Computed properties of K2NaNbSe4 (I-42m)

The starting structure is a calculated one from the Alexandria database (agm004762025).

Method
Structure relaxed by PBEsol in our DFT code. Relaxed separately: the hybrid HSE06 (our DFT code), the machine-learned potential SevenNet-0 and r2SCAN (GPAW).

Computing times, on virtual CPUs of a shared AMD EPYC server
Method | k-points | One run
PBEsol (our DFT code) | 5×5×5 | 34 s on 1 CPU
r2SCAN (GPAW) | 5×5×5 | not given
MS1 (VASP) | 5×5×5 | not given
HISS (our DFT code) | 3×3×3 | 96 s on 1 CPU
HSE06 (our DFT code) | 3×3×3 | 74 s on 1 CPU
HSE06 (VASP) | 3×3×3 | not given
SevenNet-0 | n/a | under 1 s on 1 CPU
PBEsol+DMFT (w2dynamics) | 6×6×6 | not given
One run is the wall time to compute the 8-atom cell from scratch, at fixed geometry with those k-points, plus any analysis of its bands, orbitals and charges, which differs between methods. Semilocal runs correct the energies, forces and stresses of HISS (our DFT code), HSE06 (our DFT code) and HSE06 (VASP) for a coarse k-mesh, and a single run's time leaves them out. DMFT's k-points and times are for primitive cells, which can have fewer atoms, and one run covers its bands and all the iterations of its loop.

The HSE06 k-mesh is coarse, which can put its gap about 0.05 eV off.

Structure
data_K2NaNbSe4
_symmetry_space_group_name_H-M 'I-42m'
_symmetry_Int_Tables_number 121
_cell_length_a 7.968
_cell_length_b 7.968
_cell_length_c 7.275
_cell_angle_alpha 90
_cell_angle_beta 90
_cell_angle_gamma 90
loop_
_atom_site_label
_atom_site_fract_x
_atom_site_fract_y
_atom_site_fract_z
Na1 0 0 0
K1 0 0.5 0
Se1 0.3271 0.3271 0.1951
Nb1 0 0 0.5

Stability
At 0 K, PBEsol finds no imaginary vibration at the zone centre, though SevenNet-0 finds it unstable, with imaginary vibration in a supercell of 64 atoms (down to 29i cm⁻¹).

Properties
Property | PBEsol | HSE06 | SevenNet-0 | r2SCAN
Band gap (eV) | 1.47 | 2.38 | n/a | 1.84
Formation energy (eV/atom) | −1.015 | −1.176 | −1.076 | −1.270
Volume per atom (Å³) | 28.87 | 30.60 | 31.12 | 29.81
Mean static permittivity | 9.7 | n/a | n/a | n/a
Bulk modulus (GPa) | 18 | n/a | 13 | n/a
Harmonic-mean electron mass (m_e) | 0.795 | 0.838 | n/a | n/a
Harmonic-mean hole mass (m_e) | 0.79 | 0.87 | n/a | n/a
Mean electronic permittivity | 5.26 | n/a | n/a | n/a
Shear modulus (GPa) | 4 | n/a | 3 | n/a
Highest TO phonon at Γ (cm⁻¹) | 304 | n/a | 289 | 307

In PBEsol the gap is direct; the valence edge is mainly Se p; the conduction edge is mainly Nb d. Dynamical mean-field theory (PBEsol+DMFT in w2dynamics; U = 3 eV and J = 0.48 eV on Nb d; a static U of 3 eV on Se p) describes the paramagnet at 600 K. Such results depend on U and J, and a gap is typically 0.6 eV off. The paramagnet is an insulator, whose states are 2% Nb d just below the gap and 64% just above. It has a gap of about 1.8 eV and no large unscreened d moment.